Computed properties of HfTiTaNbB8 (Pmmm)

This crystal was built from Ti2TaNbB8 (Pmmm; itself made from NbVB4 by substitution) by replacing 50% of the Ti by Hf in an ordered pattern.

How was it computed?
We optimised the atoms and lattice with plane-wave PBEsol in VASP, keeping the symmetry. For comparison we relaxed it with the machine-learned potential SevenNet-0.

Computing times, on virtual CPUs of a shared server
Method | k-points | One run
PBEsol (VASP) | 10×6×5 | 5.6 min on 1 CPU
revTPSS (VASP) | 10×6×5 | 6.6 min on 2 CPUs
SevenNet-0 | n/a | under 1 s on 1 CPU
One run is the wall time to compute the 12-atom cell from scratch, at fixed geometry with those k-points, plus any analysis of its bands, orbitals and charges, which differs between methods.

The density of states is a broadened average over interpolated bands, and can be 20% or more from the value at the Fermi level itself.

What does the calculation predict?
Property | Method and value
Formation energy (eV/atom) | PBEsol gives −0.935, SevenNet-0 gives −0.915
Volume per atom (Å³) | PBEsol gives 9.08, SevenNet-0 gives 9.24
Bulk modulus (GPa) | SevenNet-0 gives 272
Density of states within 0.4 eV of E_F (states/eV per atom) | PBEsol gives 0.25

It has no band gap in PBEsol, and the states at the Fermi level are mainly Ti d, Nb d and B p.

What is known of its stability?
At 0 K, SevenNet-0 finds no imaginary vibration in a supercell of 48 atoms. Its PBEsol energy of mixing from Ti2TaNbB8 and Hf2TaNbB8 in the Pmmm structure is +10 meV/atom.

Where are the atoms?
The crystal is orthorhombic (Pmmm). Its primitive cell in extended XYZ format, in Å:
12
Lattice="0 0 3.082 -5.3419 0 0 0 -6.6151 0" pbc="T T T"
B -0.905 -4.966 1.541
B -0.905 -1.649 1.541
B -1.795 -4.949 0
B -1.795 -1.666 0
B -3.547 -4.949 0
B -3.547 -1.666 0
B -4.437 -4.966 1.541
B -4.437 -1.649 1.541
Hf 0 -3.308 0
Ti -2.671 -3.308 1.541
Nb 0 0 0
Ta -2.671 0 1.541